Crystal record: In2Ga6As5N3 (Pm)

This crystal was derived from InGa3N4 (Pmn21; itself made from GaN by substitution) by replacing 62.5% of the N by P in an ordered pattern, then replacing P by As.

The geometry is from r2SCAN (our DFT code, 500 eV cutoff) under symmetry constraints. Values from PBEsol (our DFT code) and the machine-learned potential PET-OMAD-S follow a separate relaxation.

Computing times, on virtual CPUs of a shared Intel Xeon (Granite Rapids) server
Method | k-points | One run
r2SCAN (our DFT code) | 5×8×2 | 2.8 min on 4 CPUs
r2SCAN (VASP) | 5×8×2 | not given
PBEsol (our DFT code) | 5×8×2 | 2.2 min on 2 CPUs
LAK (VASP) | 5×8×2 | not given
PET-OMAD-S | n/a | under 1 s on 1 CPU
One run is the wall time to compute the 16-atom cell from scratch, at fixed geometry with those k-points, plus any analysis of its bands, orbitals and charges, which differs between methods.

Method | Formation energy (eV/atom) | Volume per atom (Å³) | Bulk modulus (GPa)
r2SCAN | −0.222 | 18.93 | n/a
PBEsol | −0.128 | 18.78 | n/a
PET-OMAD-S | −0.143 | 18.81 | 83

It has no band gap in r2SCAN.

At 0 K, PET-OMAD-S finds a vibration that is very soft or unstable.

The crystal is monoclinic (Pm). Its primitive cell in POSCAR format:
In2Ga6As5N3
1.0
-0.0151 0 -6.2736
0 3.7265 0
12.9576 0 0.0056
As N Ga In
5 3 6 2
Direct
0.6415 0.5 0.4743
0.147 0 0.5304
0.6367 0 0.1895
0.1283 0 0.0455
0.1387 0.5 0.8028
0.1019 0.5 0.2895
0.6308 0.5 0.9417
0.6064 0 0.7253
0.0191 0.5 0.4337
0.5206 0 0.5783
0.0209 0 0.226
0.9468 0.5 0.9634
0.5254 0 0.0069
0.5332 0.5 0.7957
0.4502 0.5 0.2931
0.9524 0 0.7039

In has 3 As at 2.54 to 2.63 and 1 N at 2.19 Å.